RhNiCu2Al4 (Imma)

This crystal was built from RhNiCu2Al4 (Amm2; itself made from AlCu by substitution) by rearranging the Ni and Cu atoms into a pattern of space group Imma.

r2SCAN: meta-GGA DFT (our DFT code), gave the structure
HSE06: hybrid DFT (our DFT code), at the r2SCAN geometry
PBEsol: plane-wave DFT (our DFT code), relaxed for itself

Computing times, on virtual CPUs of a shared AMD EPYC server
Method | k-points | One run
r2SCAN (our DFT code) | 6×6×6 | 2.6 min on 1 CPU
r2SCAN (GPAW) | 6×6×6 | not given
PBEsol (our DFT code) | 6×6×6 | 94 s on 1 CPU
r2SCAN (our DFT code, second run) | 6×6×6 | 2 min on 1 CPU
HSE06 (our DFT code) | 6×6×6 | 4.1 min on 8 CPUs
MN12-SX (VASP) | 6×6×6 | not given
One run is the wall time to compute the 16-atom cell from scratch, at fixed geometry with those k-points, plus any analysis of its bands, orbitals and charges, which differs between methods. MN12-SX (VASP) takes its exact exchange from every second k-point along each axis.

The properties listed below are for a state with no moment on Ni. HSE06 tends to make a metal's bands too wide and its moments too large, so a GGA is often nearer to measurement. The density of states is a broadened average over interpolated bands, and can be 20% or more from the value at the Fermi level itself. The k-mesh alone can make changes of about 3% in the density of states, so its trend here is hardly resolved.

The crystal is orthorhombic (Imma). Its primitive cell in POSCAR format:
RhNiCu2Al4
1.0
-5.9006 0 0
0 -5.8513 0
-2.9503 2.9256 5.8891
Al Ni Cu Rh
8 2 4 2
Direct
0.7569 0.0012 0.502
0.2411 0.0012 0.502
0.7569 0.5009 0.502
0.2411 0.5009 0.502
0.4853 0.2569 0.0136
0.0011 0.2569 0.0136
0.4853 0.7567 0.0136
0.0011 0.7567 0.0136
0.1218 0.6282 0.2564
0.1204 0.1296 0.2593
0.621 0.629 0.258
0.6212 0.1288 0.2577
0.3745 0.3755 0.7511
0.8677 0.3823 0.7646
0.8679 0.8821 0.7642
0.3743 0.8757 0.7514

Property | Method and value
Formation energy (eV/atom) | r2SCAN gives −0.589, PBEsol gives −0.562
Volume per atom (Å³) | r2SCAN gives 12.71, PBEsol gives 12.67
Bulk modulus (GPa) | PBEsol gives 160
Density of states within 0.4 eV of E_F (states/eV per atom) | r2SCAN gives 0.29, HSE06 gives 0.24, PBEsol gives 0.30

It has no band gap in r2SCAN. It has none in HSE06 or MN12-SX either. The machine-learned potential SevenNet-l3i5 has no result, as it relaxes the crystal to another structure.

At 0 K, PBEsol finds no imaginary vibration at the zone centre.